Monoclinic ScIn2AlN4 from first principles

The starting structure is that of GaAlN2 (P3m1), with half of the Al replaced by Sc and Ga replaced by In in one ordered arrangement.

Structure relaxed by PBE in a DFT program. Also run on that structure: the hybrid HSE06+D3(BJ). Relaxed separately: r2SCAN+SOC.

Computing times, on virtual CPUs of a shared Intel Xeon (Granite Rapids) server
Method | k-points | One run
PBE | 5×8×5 | 62 s on 1 CPU
r2SCAN+SOC | 5×8×5 | 2.2 min on 6 CPUs
HSE06+D3(BJ) | 3×5×3 | 2.2 min on 2 CPUs
One run is the wall time to compute the 8-atom cell from scratch, at fixed geometry with those k-points, plus any analysis of its bands, orbitals and charges, which differs between methods.

The crystal is monoclinic (Pm). Its primitive cell in JSON:
{"lattice_angstrom": [[5.5035, 0.0, 0.0116], [0.0, 3.432, 0.0], [0.0124, 0.0, 6.0236]], "species": ["N", "N", "N", "N", "Al", "Sc", "In", "In"], "fractional": [[0.0989, 0.0, 0.3116], [0.6542, 0.0, 0.9988], [0.0972, 0.5, 0.8538], [0.6257, 0.5, 0.5022], [0.9995, 0.0, 0.0034], [0.0023, 0.5, 0.4988], [0.4972, 0.0, 0.3248], [0.4978, 0.5, 0.84]]}

At 0 K, PBE finds no imaginary vibration at the zone centre.

Property | Method and value
Band gap (eV) | PBE gives 1.17, HSE06+D3(BJ) gives 2.19, r2SCAN+SOC gives 1.62
Formation energy (eV/atom) | PBE gives −0.622, r2SCAN+SOC gives −0.862
Volume per atom (Å³) | PBE gives 14.22, r2SCAN+SOC gives 13.90
Bulk modulus (GPa) | PBE gives 141
Harmonic-mean electron mass (m_e) | PBE gives 0.186, r2SCAN+SOC gives 0.210
Harmonic-mean hole mass (m_e) | PBE gives 0.47, r2SCAN+SOC gives 0.53

In PBE the gap is direct; the valence edge is mainly N p; the conduction edge is mainly N s and In s.